Relaxed structures: In2PAs

Films of In2PAs with (100) faces were cut to different thicknesses. Each has the bulk's composition, and bare surfaces. Indices refer to the conventional cell of the ordered crystal (Pmn21). On the cubic axes of the simpler crystal in which P and As aren't told apart, (100) is of the type {110}. The in-plane lattice was held at the bulk's, and all atoms relaxed.

The (100) surface of In2PAs (Pmn21), 4.2 Å film, relaxed in HSE06:
16
Lattice="16.9992 0 0 0 5.9948 0 0 0 15.1143" pbc="T T F"
As 11.718 4.71 6.143
As 7.402 4.7 6.183
P 15.969 4.729 6.318
P 3.156 4.721 6.356
In 9.567 5.773 7.202
In 13.858 5.786 7.198
In 1.057 5.779 7.259
In 5.265 5.765 7.265
In 11.734 2.768 7.849
In 3.141 2.788 7.916
In 7.432 2.775 7.912
In 15.943 2.781 7.856
P 1.03 1.732 8.797
P 13.843 1.724 8.759
As 9.597 1.703 8.931
As 5.281 1.713 8.971

The (100) surface of In2PAs (Pmn21), 4.2 Å film, relaxed in PBEsol:
16
Lattice="16.95 0 0 0 5.9757 0 0 0 15.1143" pbc="T T F"
As 11.684 4.701 6.134
As 7.38 4.692 6.176
P 3.147 4.71 6.346
P 15.924 4.718 6.305
In 9.54 5.749 7.217
In 13.818 5.763 7.212
In 5.25 5.741 7.283
In 1.053 5.756 7.274
In 11.7 2.754 7.832
In 15.897 2.768 7.84
In 3.132 2.775 7.902
In 7.41 2.761 7.897
P 1.026 1.73 8.809
P 13.803 1.722 8.768
As 9.57 1.704 8.938
As 5.266 1.714 8.98

The (100) surface of In2PAs (Pmn21), 4.2 Å film, relaxed in r2SCAN:
16
Lattice="17.0083 0 0 0 5.9969 0 0 0 15.1143" pbc="T T F"
As 11.724 4.713 6.142
As 7.407 4.703 6.183
P 15.977 4.732 6.313
P 3.158 4.724 6.352
In 9.572 5.773 7.204
In 13.864 5.786 7.202
In 1.057 5.779 7.263
In 5.27 5.766 7.268
In 11.738 2.768 7.847
In 3.144 2.788 7.912
In 7.436 2.775 7.91
In 15.951 2.781 7.852
P 1.031 1.734 8.801
P 13.85 1.726 8.763
As 9.602 1.705 8.932
As 5.285 1.715 8.972

The (100) surface of In2PAs (Pmn21), 6.3 Å film, relaxed in HSE06:
24
Lattice="16.9992 0 0 0 5.9948 0 0 0 17.2287" pbc="T T F"
As 7.406 4.441 6.191
As 11.754 4.461 6.208
P 3.118 4.494 6.323
P 15.963 4.513 6.34
In 5.238 5.752 6.832
In 9.572 5.767 6.818
In 1.049 5.805 6.886
In 13.881 5.82 6.874
P 1.037 1.704 8.614
As 5.265 1.703 8.614
As 9.588 1.704 8.614
P 13.861 1.705 8.614
In 11.775 3.237 8.614
In 15.951 3.236 8.614
In 3.102 3.256 8.614
In 7.424 3.261 8.614
In 1.049 5.805 10.342
In 5.238 5.752 10.397
In 9.572 5.767 10.411
In 13.881 5.82 10.355
P 3.118 4.494 10.906
P 15.963 4.513 10.888
As 7.406 4.441 11.038
As 11.754 4.461 11.021

The (100) surface of In2PAs (Pmn21), 6.3 Å film, relaxed in PBEsol:
24
Lattice="16.95 0 0 0 5.9757 0 0 0 17.2287" pbc="T T F"
As 7.384 4.421 6.19
As 11.72 4.439 6.206
P 3.109 4.468 6.317
P 15.917 4.485 6.334
In 9.545 5.743 6.84
In 5.222 5.728 6.854
In 1.045 5.778 6.907
In 13.842 5.793 6.895
P 1.034 1.709 8.614
As 5.251 1.713 8.614
As 9.562 1.716 8.614
P 13.821 1.71 8.614
In 11.744 3.247 8.614
In 15.904 3.24 8.614
In 3.091 3.264 8.614
In 7.404 3.276 8.614
In 1.045 5.778 10.322
In 13.842 5.793 10.334
In 5.222 5.728 10.375
In 9.545 5.743 10.388
P 3.109 4.468 10.912
P 15.917 4.485 10.894
As 7.384 4.421 11.039
As 11.72 4.439 11.022

The (100) surface of In2PAs (Pmn21), 6.3 Å film, relaxed in r2SCAN:
24
Lattice="17.0083 0 0 0 5.9969 0 0 0 17.2287" pbc="T T F"
As 7.411 4.442 6.188
As 11.758 4.461 6.205
P 3.122 4.491 6.316
P 15.971 4.51 6.333
In 5.243 5.754 6.83
In 9.577 5.77 6.816
In 1.05 5.804 6.884
In 13.887 5.82 6.871
P 1.038 1.706 8.614
As 5.27 1.706 8.614
As 9.593 1.708 8.614
P 13.866 1.708 8.614
In 11.779 3.245 8.614
In 15.959 3.241 8.614
In 3.106 3.261 8.614
In 7.429 3.269 8.614
In 1.05 5.804 10.345
In 5.243 5.754 10.399
In 9.577 5.77 10.412
In 13.887 5.82 10.358
P 3.122 4.491 10.913
P 15.971 4.51 10.896
As 7.411 4.442 11.04
As 11.758 4.461 11.024

The (100) surface of In2PAs (Pmn21), 8.5 Å film, relaxed in HSE06:
32
Lattice="16.9992 0 0 0 5.9948 0 0 0 19.343" pbc="T T F"
As 7.397 4.453 6.133
As 11.764 4.473 6.149
P 3.112 4.499 6.323
P 15.974 4.519 6.338
In 9.572 5.69 6.915
In 5.241 5.694 6.952
In 1.052 5.758 7.033
In 13.881 5.755 6.998
In 7.425 3.136 8.435
In 11.768 3.111 8.427
In 15.952 3.143 8.493
In 3.11 3.164 8.502
As 5.262 1.633 8.692
As 9.587 1.625 8.666
P 13.866 1.645 8.675
P 1.039 1.652 8.7
P 15.96 4.649 10.643
P 3.133 4.642 10.668
As 7.412 4.622 10.677
As 11.737 4.631 10.651
In 13.889 0.166 10.841
In 1.047 0.146 10.85
In 5.231 0.114 10.916
In 9.574 0.138 10.908
In 3.118 2.758 12.345
In 15.947 2.76 12.31
In 7.428 2.692 12.428
In 11.759 2.696 12.391
P 1.026 1.522 13.005
P 13.887 1.501 13.02
As 5.235 1.476 13.194
As 9.602 1.455 13.21

The (100) surface of In2PAs (Pmn21), 8.5 Å film, relaxed in PBEsol:
32
Lattice="16.95 0 0 0 5.9757 0 0 0 19.343" pbc="T T F"
As 7.374 4.435 6.135
As 11.731 4.455 6.152
P 3.102 4.476 6.325
P 15.928 4.496 6.34
In 9.543 5.66 6.946
In 5.225 5.665 6.985
In 13.841 5.726 7.03
In 1.049 5.729 7.065
In 7.405 3.135 8.437
In 11.735 3.109 8.43
In 15.905 3.14 8.5
In 3.101 3.162 8.51
As 5.248 1.637 8.704
As 9.56 1.628 8.676
P 13.826 1.648 8.683
P 1.036 1.655 8.709
As 11.702 4.625 10.639
P 15.914 4.643 10.634
P 3.124 4.636 10.66
As 7.39 4.616 10.667
In 1.045 0.152 10.843
In 13.849 0.174 10.833
In 5.215 0.121 10.913
In 9.545 0.147 10.906
In 3.109 2.738 12.313
In 15.901 2.741 12.278
In 7.407 2.672 12.397
In 11.725 2.678 12.358
P 1.022 1.508 13.002
P 13.848 1.488 13.018
As 9.576 1.448 13.208
As 5.219 1.467 13.191

The (100) surface of In2PAs (Pmn21), 8.5 Å film, relaxed in r2SCAN:
32
Lattice="17.0083 0 0 0 5.9969 0 0 0 19.343" pbc="T T F"
As 7.402 4.452 6.13
As 11.768 4.472 6.147
P 3.116 4.496 6.316
P 15.981 4.516 6.331
In 9.576 5.691 6.913
In 5.245 5.694 6.95
In 1.053 5.757 7.03
In 13.887 5.754 6.996
In 7.43 3.141 8.436
In 11.772 3.117 8.429
In 15.96 3.147 8.493
In 3.114 3.167 8.502
As 5.267 1.636 8.69
As 9.592 1.628 8.664
P 13.872 1.647 8.673
P 1.041 1.654 8.697
P 15.968 4.652 10.646
P 3.136 4.645 10.67
As 7.417 4.626 10.679
As 11.742 4.634 10.653
In 13.895 0.169 10.841
In 1.049 0.148 10.85
In 5.236 0.118 10.914
In 9.578 0.142 10.907
In 3.121 2.756 12.347
In 15.955 2.758 12.313
In 7.432 2.692 12.43
In 11.763 2.696 12.393
P 1.027 1.518 13.012
P 13.892 1.498 13.027
As 5.24 1.474 13.196
As 9.606 1.454 13.213
